Relaxed structures: BaSrDyNbO6

In BaSrDyNbO6, every Nb atom was replaced by V or Ta. Each began in the structure of BaSrDyNbO6, and the atoms and the lattice relaxed within its symmetry.

BaSrDyNbO6 (F-43m), spin-polarized, unstable to distortion according to a learned potential, relaxed in PBE (VASP):
{"group": "F-43m", "cell": {"a": 8.476}, "sites": [["Ba", "4c", 0.25, 0.25, 0.25], ["Dy", "4a", 0, 0, 0], ["Nb", "4b", 0, 0, 0.5], ["O", "24f", 0, 0, 0.264], ["Sr", "4d", 0.25, 0.25, 0.75]]}
